Crystal record: Sn3PbSSeTe2 (I4mm)

Sn3PbSSeTe2 was built from Ge4SSeTe2 (P4/mmm; itself made from GeSe by substitution) by replacing Ge by Pb, then rearranging the S and Te atoms into a pattern of space group P4mm, then replacing 75% of the Pb by Sn in an ordered pattern.

Structure relaxed by PBEsol in the program VASP. Relaxed separately: the machine-learned potential PET-OMat-S.

Computing times, on virtual CPUs of a shared Intel Xeon server
Method | k-points | One run
PBEsol (VASP) | 4×4×4 | 3.9 min on 2 CPUs
r2SCAN (VASP) | 4×4×4 | 3.4 min on 4 CPUs
rMS-RPBEl (VASP) | 4×4×4 | 4.6 min on 4 CPUs
HSE06 (VASP) | 2×2×2 | 2.3 min on 16 CPUs
PET-OMat-S | n/a | under 1 s on 1 CPU
One run is the wall time to compute the 16-atom cell from scratch, at fixed geometry with those k-points, plus any analysis of its bands, orbitals and charges, which differs between methods.

A machine-learned potential finds that this structure, once disturbed, distorts and gains at least 13 meV per atom. The formation energy's elemental references include the S8 molecule.

Method | Formation energy (eV/atom) | Volume per atom (Å³)
PBEsol | −0.351 | 28.78
PET-OMat-S | −0.360 | 30.63

It has no band gap in PBEsol.

At 0 K, PET-OMat-S finds it unstable, with imaginary vibration at the zone centre (down to 106i cm⁻¹).

{"space_group": "I4mm (No. 107)", "abc_angstrom": [6.141, 6.141, 24.42], "angles": [90, 90, 90], "sites": [["Te", "2a", 0, 0, 0.4994], ["Te", "2a", 0, 0, 0.0002], ["Sn", "4b", 0, 0.5, 0.0123], ["Pb", "2a", 0, 0, 0.1288], ["Sn", "2a", 0, 0, 0.6269], ["Sn", "4b", 0, 0.5, 0.247], ["Sn", "2a", 0, 0, 0.3702], ["Pb", "2a", 0, 0, 0.8686], ["Se", "2a", 0, 0, 0.2513], ["Se", "2a", 0, 0, 0.7452], ["S", "4b", 0, 0.5, 0.1231], ["Te", "4b", 0, 0.5, 0.3722]]}